Monoclinic AuCu2AsSe3S from first principles

AuCu2AsSe3S was derived from AuCu2AsS4 (P-42m; itself made from Cu3AsS4 by substitution) by replacing 75% of the S by Se in an ordered pattern.

How was it computed?
Structure relaxed by PBE in the program Quantum ESPRESSO. Relaxed separately: the machine-learned potential PET-OMat-S.

Computing times, on virtual CPUs of a shared server
Method | k-points | One run
PBE (Quantum ESPRESSO) | 7×7×7 | 6.5 min on 8 CPUs
PET-OMat-S | n/a | under 1 s on 1 CPU
One run is the wall time to compute the 8-atom cell from scratch, at fixed geometry with those k-points, plus any analysis of its bands, orbitals and charges, which differs between methods.

The density of states is a broadened average over interpolated bands, and can be 20% or more from the value at the Fermi level itself. The formation energy's elemental references include the S8 molecule.

What does the calculation predict?
Method | Formation energy (eV/atom) | Volume per atom (Å³) | Bulk modulus (GPa) | Density of states within 0.4 eV of E_F (states/eV per atom)
PBE | −0.064 | 22.65 | n/a | 0.54
PET-OMat-S | −0.071 | 22.67 | 60 | n/a

It has no band gap in PBE, and the states at the Fermi level are mainly Se p and Cu d.

What is known of its stability?
At 0 K, PET-OMat-S finds no imaginary vibration in a supercell of 64 atoms.

Where are the atoms?
The crystal is monoclinic (Cm). Its primitive cell in extended XYZ format, in Å:
8
Lattice="5.7009 0.0526 -0.0135 0.0526 5.7009 -0.0135 -0.0132 -0.0132 5.5755" pbc="T T T"
Se 1.476 4.327 4.056
Se 4.322 4.322 1.361
Se 4.327 1.476 4.056
S 1.432 1.432 1.63
Cu 0.059 2.872 2.73
Cu 2.872 0.059 2.73
As 0.063 0.063 0.053
Au 2.67 2.67 0.028